Relaxed structures: Pb4Se3Te

In Pb4Se3Te, every Pb atom was replaced by Cd or Sn. Each began in the structure of Pb4Se3Te, and the atoms and the lattice relaxed within its symmetry.

Cd4Se3Te (R-3m), unstable to distortion according to a learned potential, relaxed in PBEsol (VASP):
{"group": "R-3m", "cell": {"a": 4.028, "c": 40.152}, "sites": [["Cd", "6c", 0, 0, 0.1198], ["Cd", "6c", 0, 0, 0.3732], ["Se", "3a", 0, 0, 0], ["Se", "6c", 0, 0, 0.2527], ["Te", "3b", 0, 0, 0.5]]}

Cd4Se3Te (R-3m), unstable to distortion according to a learned potential, relaxed in PBE (CP2K):
{"group": "R-3m", "cell": {"a": 4.126, "c": 41.073}, "sites": [["Cd", "6c", 0, 0, 0.1198], ["Cd", "6c", 0, 0, 0.3732], ["Se", "3a", 0, 0, 0], ["Se", "6c", 0, 0, 0.2526], ["Te", "3b", 0, 0, 0.5]]}

Sn4Se3Te (R-3m), relaxed in PBEsol (VASP):
{"group": "R-3m", "cell": {"a": 4.271, "c": 41.721}, "sites": [["Se", "3a", 0, 0, 0], ["Se", "6c", 0, 0, 0.2526], ["Sn", "6c", 0, 0, 0.1208], ["Sn", "6c", 0, 0, 0.3736], ["Te", "3b", 0, 0, 0.5]]}

Sn4Se3Te (R-3m), relaxed in PBE (CP2K):
{"group": "R-3m", "cell": {"a": 4.369, "c": 42.708}, "sites": [["Se", "3a", 0, 0, 0], ["Se", "6c", 0, 0, 0.2525], ["Sn", "6c", 0, 0, 0.1209], ["Sn", "6c", 0, 0, 0.3737], ["Te", "3b", 0, 0, 0.5]]}

Sn4Se3Te (R-3m), held on the lattice of Pb4Se3Te, relaxed in PBEsol (VASP):
{"group": "R-3m", "cell": {"a": 4.375, "c": 42.848}, "sites": [["Se", "3a", 0, 0, 0], ["Se", "6c", 0, 0, 0.2525], ["Sn", "6c", 0, 0, 0.121], ["Sn", "6c", 0, 0, 0.3737], ["Te", "3b", 0, 0, 0.5]]}

Sn4Se3Te (R-3m), held on the lattice of Pb4Se3Te, relaxed in PBE (CP2K):
{"group": "R-3m", "cell": {"a": 4.453, "c": 43.657}, "sites": [["Se", "3a", 0, 0, 0], ["Se", "6c", 0, 0, 0.2524], ["Sn", "6c", 0, 0, 0.121], ["Sn", "6c", 0, 0, 0.3738], ["Te", "3b", 0, 0, 0.5]]}
